Computed properties of Sn3MgS4 (Pm-3m)

Sn3MgS4 was derived from Sn3ZnS4 (Pm-3m; itself made from Mg3ZnO4 by substitution) by replacing Zn by Mg.

We optimised the atoms and lattice with plane-wave PBEsol in VASP, keeping the symmetry. For comparison we relaxed it with the machine-learned potential PET-OMat-S and r2SCAN (VASP).

Computing times, on virtual CPUs of a shared Intel Xeon server
Method | k-points | One run
PBEsol (VASP) | 7×7×7 | 42 s on 1 CPU
r2SCAN (VASP) | 7×7×7 | 2.9 min on 1 CPU
PET-OMat-S | n/a | under 1 s on 1 CPU
One run is the wall time to compute the 8-atom cell from scratch, at fixed geometry with those k-points, plus any analysis of its bands, orbitals and charges, which differs between methods.

A machine-learned potential finds that this structure, once disturbed, distorts and gains at least 37 meV per atom. The formation energy's elemental references include the S8 molecule. The density of states is a broadened average over interpolated bands, and can be 20% or more from the value at the Fermi level itself.

Property | Method and value
Formation energy (eV/atom) | PBEsol gives −0.642, PET-OMat-S gives −0.590
Volume per atom (Å³) | PBEsol gives 22.39, PET-OMat-S gives 23.57, r2SCAN gives 22.94
Bulk modulus (GPa) | PBEsol gives 63, PET-OMat-S gives 60, r2SCAN gives 62
Density of states at E_F (states/eV per atom) | PBEsol gives 0.08, r2SCAN gives 0.02
Shear modulus (GPa) | PBEsol gives 33, PET-OMat-S gives 29, r2SCAN gives 35
Debye temperature from elasticity (K) | PBEsol gives 310, PET-OMat-S gives 293, r2SCAN gives 322

It has no band gap in PBEsol, and the states at the Fermi level are mainly S p and Sn s.

At 0 K, PET-OMat-S finds it unstable, with imaginary vibration at the zone centre (down to 95i cm⁻¹).

The crystal is cubic (Pm-3m). Its primitive cell in fractional coordinates:
a, b, c = 5.637, 5.637, 5.637 Å; α, β, γ = 90°, 90°, 90°
S 0.5 0 0
S 0.5 0.5 0.5
S 0 0 0.5
S 0 0.5 0
Mg 0 0 0
Sn 0 0.5 0.5
Sn 0.5 0 0.5
Sn 0.5 0.5 0